Relaxed structures: Sr4MoFe3O12

A uniaxial stress strained Sr4MoFe3O12 along [100]. Positive strain is tensile. Indices refer to the conventional cell of the ordered crystal (P4/mmm). On the cubic axes of the simpler crystal in which Fe and Mo aren't told apart, [100] is of the type <110>. The atoms and the rest of the lattice relaxed, so that the only stress is the imposed one.

Sr4MoFe3O12 (P4/mmm), spin-polarized, unstable to distortion according to a learned potential, relaxed in PBEsol (VASP):
{"group": "P4/mmm", "cell": {"a": 5.462, "c": 7.669}, "sites": [["Fe", "1b", 0, 0, 0.5], ["Fe", "1c", 0.5, 0.5, 0], ["Fe", "1d", 0.5, 0.5, 0.5], ["Mo", "1a", 0, 0, 0], ["O", "2g", 0, 0, 0.25], ["O", "2h", 0.5, 0.5, 0.2474], ["O", "4j", 0.2463, 0.2463, 0], ["O", "4k", 0.2493, 0.2493, 0.5], ["Sr", "4i", 0, 0.5, 0.2642]]}

Sr4MoFe3O12 (P4/mmm), -3% uniaxial strain along [100], spin-polarized, relaxed in PBEsol (VASP):
{"group": "Pmmm", "cell": {"a": 5.3, "b": 5.457, "c": 7.805}, "sites": [["Fe", "1c", 0, 0, 0.5], ["Fe", "1f", 0.5, 0.5, 0], ["Fe", "1h", 0.5, 0.5, 0.5], ["Mo", "1a", 0, 0, 0], ["O", "2q", 0, 0, 0.2458], ["O", "2t", 0.5, 0.5, 0.2473], ["O", "4y", 0.2507, 0.2488, 0], ["O", "4z", 0.2501, 0.2503, 0.5], ["Sr", "2r", 0, 0.5, 0.2645], ["Sr", "2s", 0.5, 0, 0.2655]]}

Sr4MoFe3O12 (P4/mmm), -1.5% uniaxial strain along [100], spin-polarized, relaxed in PBEsol (VASP):
{"group": "Pmmm", "cell": {"a": 5.382, "b": 5.447, "c": 7.757}, "sites": [["Fe", "1c", 0, 0, 0.5], ["Fe", "1f", 0.5, 0.5, 0], ["Fe", "1h", 0.5, 0.5, 0.5], ["Mo", "1a", 0, 0, 0], ["O", "2q", 0, 0, 0.2468], ["O", "2t", 0.5, 0.5, 0.2475], ["O", "4y", 0.249, 0.2482, 0], ["O", "4z", 0.2501, 0.2501, 0.5], ["Sr", "2r", 0, 0.5, 0.2646], ["Sr", "2s", 0.5, 0, 0.265]]}

Sr4MoFe3O12 (P4/mmm), +1.5% uniaxial strain along [100], spin-polarized, relaxed in PBEsol (VASP):
{"group": "Pmmm", "cell": {"a": 5.451, "b": 5.546, "c": 7.623}, "sites": [["Fe", "1c", 0, 0, 0.5], ["Fe", "1f", 0.5, 0.5, 0], ["Fe", "1h", 0.5, 0.5, 0.5], ["Mo", "1a", 0, 0, 0], ["O", "2q", 0, 0, 0.251], ["O", "2t", 0.5, 0.5, 0.2476], ["O", "4y", 0.2461, 0.2446, 0], ["O", "4z", 0.2488, 0.2488, 0.5], ["Sr", "2r", 0, 0.5, 0.2637], ["Sr", "2s", 0.5, 0, 0.2642]]}

Sr4MoFe3O12 (P4/mmm), +3% uniaxial strain along [100], spin-polarized, relaxed in PBEsol (VASP):
{"group": "Pmmm", "cell": {"a": 5.437, "b": 5.628, "c": 7.59}, "sites": [["Fe", "1c", 0, 0, 0.5], ["Fe", "1f", 0.5, 0.5, 0], ["Fe", "1h", 0.5, 0.5, 0.5], ["Mo", "1a", 0, 0, 0], ["O", "2q", 0, 0, 0.2516], ["O", "2t", 0.5, 0.5, 0.2477], ["O", "4y", 0.2462, 0.243, 0], ["O", "4z", 0.2486, 0.2486, 0.5], ["Sr", "2r", 0, 0.5, 0.2633], ["Sr", "2s", 0.5, 0, 0.2642]]}

Sr4MoFe3O12 (P4/mmm), +3% uniaxial strain along [100], other dimensions held, spin-polarized, relaxed in PBEsol (VASP):
{"group": "Pmmm", "cell": {"a": 5.464, "b": 5.628, "c": 7.661}, "sites": [["Fe", "1c", 0, 0, 0.5], ["Fe", "1f", 0.5, 0.5, 0], ["Fe", "1h", 0.5, 0.5, 0.5], ["Mo", "1a", 0, 0, 0], ["O", "2q", 0, 0, 0.2502], ["O", "2t", 0.5, 0.5, 0.2481], ["O", "4y", 0.2456, 0.2428, 0], ["O", "4z", 0.2498, 0.2499, 0.5], ["Sr", "2r", 0, 0.5, 0.2637], ["Sr", "2s", 0.5, 0, 0.2642]]}
